Relaxed structures: LaFeAl2O6

One point defect at a time was put into LaFeAl2O6: Al vacancy (site 1 of 2); Al vacancy (site 2 of 2); Fe-on-Al antisite (site 2 of 2). The perfect cell has 40 atoms. Its lattice was held, and the atoms relaxed.

LaFeAl2O6 (R3), spin-polarized, not the ground state, relaxed in r2SCAN+rVV10:
{"group": "R3", "cell": {"a": 5.163, "c": 13.257}, "sites": [["Al", "3a", 0, 0, 0.0192], ["Al", "3a", 0, 0, 0.5128], ["Fe", "3a", 0, 0, 0.7243], ["La", "3a", 0, 0, 0.2624], ["O", "9b", 0.0136, 0.4567, 0.276], ["O", "9b", 0.0495, 0.7148, 0.1024]]}

A neutral Al vacancy (site 1 of 2) in LaFeAl2O6 (R3), 40-atom cell, spin-polarized, not the ground state, relaxed in r2SCAN:
{"group": "R3", "cell": {"a": 10.349, "c": 13.299}, "sites": [["Al", "3a", 0, 0, 0.0206], ["Al", "9b", 0.0008, 0.5062, 0.5117], ["Al", "9b", 0.0017, 0.4981, 0.022], ["Fe", "3a", 0, 0, 0.7022], ["Fe", "9b", 0.0051, 0.498, 0.7213], ["La", "3a", 0, 0, 0.2723], ["La", "9b", 0.0118, 0.5057, 0.2559], ["O", "9b", 0.012, 0.181, 0.7679], ["O", "9b", 0.014, 0.1892, 0.4346], ["O", "9b", 0.0244, 0.6738, 0.4392], ["O", "9b", 0.0572, 0.8815, 0.9464], ["O", "9b", 0.0595, 0.384, 0.9375], ["O", "9b", 0.111, 0.6695, 0.9435], ["O", "9b", 0.1594, 0.1021, 0.6206], ["O", "9b", 0.1698, 0.0292, 0.102]]}

A neutral Al vacancy (site 1 of 2) in LaFeAl2O6 (R3), 40-atom cell, spin-polarized, not the ground state, relaxed in PBEsol:
{"group": "R3", "cell": {"a": 10.324, "c": 13.261}, "sites": [["Al", "3a", 0, 0, 0.022], ["Al", "9b", 0.0017, 0.506, 0.5106], ["Al", "9b", 0.163, 0.334, 0.3563], ["Fe", "3a", 0, 0, 0.7023], ["Fe", "9b", 0.0057, 0.4971, 0.718], ["La", "3a", 0, 0, 0.2717], ["La", "9b", 0.0176, 0.5097, 0.2564], ["O", "9b", 0.007, 0.1863, 0.4344], ["O", "9b", 0.0111, 0.1841, 0.7685], ["O", "9b", 0.0242, 0.6755, 0.4394], ["O", "9b", 0.0554, 0.8786, 0.9484], ["O", "9b", 0.06, 0.3831, 0.9379], ["O", "9b", 0.112, 0.6695, 0.9437], ["O", "9b", 0.1597, 0.1002, 0.6193], ["O", "9b", 0.1685, 0.0262, 0.1025]]}

A neutral Al vacancy (site 1 of 2) in LaFeAl2O6 (R3), 40-atom cell, spin-polarized, not the ground state, relaxed in r2SCAN+rVV10:
{"group": "R3", "cell": {"a": 10.326, "c": 13.257}, "sites": [["Al", "3a", 0, 0, 0.0207], ["Al", "9b", 0.0008, 0.506, 0.5118], ["Al", "9b", 0.0015, 0.4979, 0.022], ["Fe", "3a", 0, 0, 0.7017], ["Fe", "9b", 0.005, 0.4982, 0.7218], ["La", "3a", 0, 0, 0.2732], ["La", "9b", 0.0112, 0.5055, 0.2564], ["O", "9b", 0.0116, 0.1811, 0.7677], ["O", "9b", 0.014, 0.1882, 0.4349], ["O", "9b", 0.0245, 0.6736, 0.4389], ["O", "9b", 0.0577, 0.8821, 0.9461], ["O", "9b", 0.0598, 0.3846, 0.9375], ["O", "9b", 0.1106, 0.6694, 0.9433], ["O", "9b", 0.1593, 0.1019, 0.6199], ["O", "9b", 0.1698, 0.0291, 0.102]]}

A neutral Al vacancy (site 2 of 2) in LaFeAl2O6 (R3), 40-atom cell, spin-polarized, not the ground state, relaxed in r2SCAN:
{"group": "R3", "cell": {"a": 10.349, "c": 13.299}, "sites": [["Al", "3a", 0, 0, 0.5119], ["Al", "9b", 0.0067, 0.4956, 0.5091], ["Al", "9b", 0.1634, 0.8277, 0.3551], ["Fe", "3a", 0, 0, 0.7193], ["Fe", "9b", 0.0016, 0.4906, 0.7136], ["La", "3a", 0, 0, 0.2368], ["La", "9b", 0.1704, 0.8234, 0.6], ["O", "9b", 0.0058, 0.2806, 0.2758], ["O", "9b", 0.0082, 0.6967, 0.7703], ["O", "9b", 0.0153, 0.167, 0.4366], ["O", "9b", 0.0811, 0.8896, 0.9458], ["O", "9b", 0.123, 0.6814, 0.9503], ["O", "9b", 0.1539, 0.479, 0.4386], ["O", "9b", 0.156, 0.4777, 0.7714], ["O", "9b", 0.159, 0.1148, 0.6095]]}

A neutral Al vacancy (site 2 of 2) in LaFeAl2O6 (R3), 40-atom cell, spin-polarized, not the ground state, relaxed in PBEsol:
{"group": "R3", "cell": {"a": 10.324, "c": 13.261}, "sites": [["Al", "3a", 0, 0, 0.5119], ["Al", "9b", 0.0061, 0.4956, 0.51], ["Al", "9b", 0.1636, 0.8279, 0.3549], ["Fe", "3a", 0, 0, 0.7201], ["Fe", "9b", 0.0036, 0.4921, 0.7138], ["La", "3a", 0, 0, 0.241], ["La", "9b", 0.1706, 0.8226, 0.6005], ["O", "9b", 0.0058, 0.2816, 0.2745], ["O", "9b", 0.008, 0.6964, 0.77], ["O", "9b", 0.0138, 0.1669, 0.4354], ["O", "9b", 0.0802, 0.8909, 0.9463], ["O", "9b", 0.1231, 0.6824, 0.9499], ["O", "9b", 0.1538, 0.4789, 0.4383], ["O", "9b", 0.1562, 0.4798, 0.772], ["O", "9b", 0.1589, 0.1157, 0.6088]]}

A neutral Al vacancy (site 2 of 2) in LaFeAl2O6 (R3), 40-atom cell, spin-polarized, not the ground state, relaxed in r2SCAN+rVV10:
{"group": "R3", "cell": {"a": 10.326, "c": 13.257}, "sites": [["Al", "3a", 0, 0, 0.5118], ["Al", "9b", 0.0061, 0.4957, 0.5096], ["Al", "9b", 0.1636, 0.8282, 0.3549], ["Fe", "3a", 0, 0, 0.7198], ["Fe", "9b", 0.0028, 0.4919, 0.7141], ["La", "3a", 0, 0, 0.238], ["La", "9b", 0.1703, 0.8239, 0.6], ["O", "9b", 0.0052, 0.2799, 0.2755], ["O", "9b", 0.0077, 0.6961, 0.7703], ["O", "9b", 0.0153, 0.167, 0.4363], ["O", "9b", 0.0803, 0.89, 0.9459], ["O", "9b", 0.122, 0.6813, 0.9498], ["O", "9b", 0.1533, 0.4789, 0.4385], ["O", "9b", 0.1574, 0.4787, 0.7714], ["O", "9b", 0.1592, 0.1141, 0.6093]]}

A neutral Fe-on-Al antisite (site 2 of 2) in LaFeAl2O6 (R3), 40-atom cell, spin-polarized, not the ground state, relaxed in r2SCAN:
{"group": "R3", "cell": {"a": 10.349, "c": 13.299}, "sites": [["Al", "3a", 0, 0, 0.5132], ["Al", "9b", 0.0003, 0.4996, 0.5124], ["Al", "9b", 0.1664, 0.8325, 0.3525], ["Fe", "3a", 0, 0, 0.0197], ["Fe", "3a", 0, 0, 0.7245], ["Fe", "9b", 0.168, 0.3368, 0.0574], ["La", "3a", 0, 0, 0.2627], ["La", "9b", 0.001, 0.5004, 0.262], ["O", "9b", 0.0024, 0.6916, 0.7678], ["O", "9b", 0.0258, 0.166, 0.4362], ["O", "9b", 0.0606, 0.3872, 0.9448], ["O", "9b", 0.063, 0.884, 0.9396], ["O", "9b", 0.1131, 0.6725, 0.9423], ["O", "9b", 0.1444, 0.4765, 0.4361], ["O", "9b", 0.1598, 0.1052, 0.6091], ["O", "9b", 0.1737, 0.0208, 0.105]]}

A neutral Fe-on-Al antisite (site 2 of 2) in LaFeAl2O6 (R3), 40-atom cell, spin-polarized, not the ground state, relaxed in PBEsol:
{"group": "R3", "cell": {"a": 10.324, "c": 13.261}, "sites": [["Al", "3a", 0, 0, 0.5135], ["Al", "9b", 0, 0.4994, 0.5127], ["Al", "9b", 0.1663, 0.8325, 0.3526], ["Fe", "3a", 0, 0, 0.0195], ["Fe", "3a", 0, 0, 0.7256], ["Fe", "9b", 0.168, 0.3368, 0.0586], ["La", "3a", 0, 0, 0.2628], ["La", "9b", 0.0006, 0.5003, 0.263], ["O", "9b", 0.0024, 0.6911, 0.7674], ["O", "9b", 0.0255, 0.1664, 0.436], ["O", "9b", 0.0602, 0.3866, 0.9443], ["O", "9b", 0.0623, 0.884, 0.9391], ["O", "9b", 0.1134, 0.6725, 0.9416], ["O", "9b", 0.145, 0.4768, 0.436], ["O", "9b", 0.16, 0.1056, 0.6086], ["O", "9b", 0.1735, 0.0199, 0.1048]]}

A neutral Fe-on-Al antisite (site 2 of 2) in LaFeAl2O6 (R3), 40-atom cell, spin-polarized, not the ground state, relaxed in r2SCAN+rVV10:
{"group": "R3", "cell": {"a": 10.326, "c": 13.257}, "sites": [["Al", "3a", 0, 0, 0.5132], ["Al", "9b", 0.0002, 0.4996, 0.5125], ["Al", "9b", 0.1663, 0.8325, 0.3525], ["Fe", "3a", 0, 0, 0.0196], ["Fe", "3a", 0, 0, 0.7249], ["Fe", "9b", 0.168, 0.3368, 0.0578], ["La", "3a", 0, 0, 0.2627], ["La", "9b", 0.001, 0.5003, 0.2622], ["O", "9b", 0.0024, 0.6917, 0.7678], ["O", "9b", 0.0259, 0.1661, 0.4362], ["O", "9b", 0.0608, 0.3874, 0.9446], ["O", "9b", 0.0631, 0.8843, 0.9394], ["O", "9b", 0.1128, 0.6724, 0.942], ["O", "9b", 0.1443, 0.4764, 0.4361], ["O", "9b", 0.16, 0.105, 0.6089], ["O", "9b", 0.1736, 0.0207, 0.105]]}
